Crystal record: LaAlSeS (Pm)

This crystal was built from LaAlSe2 (Pm) by replacing 50% of the Se by S in an ordered pattern.

How was it computed?
Our DFT code relaxed the cell in HSE06, with our DFT code's soft PAW datasets, plane waves to 420 eV, Gaussian smearing of 0.02 eV. A copy was also relaxed with r2SCAN (our DFT code), the machine-learned potential PET-OMAD-S and rSCAN (GPAW).

Computing times, on virtual CPUs of a shared AMD EPYC server
Method | k-points | One run
HSE06 (our DFT code) | 8×7×6 | 2 min on 2 CPUs
r2SCAN (our DFT code) | 8×7×6 | 60 s on 1 CPU
rSCAN (GPAW) | 8×7×6 | not given
TASK (GPAW) | 8×7×6 | not given
HISS (our DFT code) | 4×4×3 | 36 s on 1 CPU
PET-OMAD-S | n/a | under 1 s on 1 CPU
One run is the wall time to compute the 4-atom cell from scratch, at fixed geometry with those k-points, plus any analysis of its bands, orbitals and charges, which differs between methods. Semilocal runs correct the energies, forces and stresses of HISS (our DFT code) for a coarse k-mesh, and a single run's time leaves them out.

The formation energy's elemental references include the S8 molecule.

Where are the atoms?
Monoclinic, Pm (No. 6), with a = 4.230 Å, b = 4.097 Å, c = 5.773 Å, β = 109.2°
Al 1b (0.614, 1/2, 0.578)
S 1a (0.306, 0, 0.579)
Se 1b (0.574, 1/2, 0.148)
La 1a (0.008, 0, 0.993)

What is known of its stability?
At 0 K, HSE06 finds no imaginary vibration at the zone centre.

What does the calculation predict?
Band gap (eV): HSE06 gives 0.73, r2SCAN gives 0.53, rSCAN gives 0.51
Formation energy (eV/atom): HSE06 gives −1.590, r2SCAN gives −1.629, PET-OMAD-S gives −1.401, rSCAN gives −1.630
Volume per atom (Å³): HSE06 gives 23.62, r2SCAN gives 23.91, PET-OMAD-S gives 23.17, rSCAN gives 23.82
Bulk modulus (GPa): PET-OMAD-S gives 60
Harmonic-mean electron mass (m_e): r2SCAN gives 0.459
Harmonic-mean hole mass (m_e): r2SCAN gives 0.36
Shear modulus (GPa): PET-OMAD-S gives 30

In HSE06 the gap is indirect. Local-orbital LDA in the program CP2K disagrees on the band gap, giving 0.14 eV. LDA in the program GPAW disagrees on the band gap, giving 0.15 eV.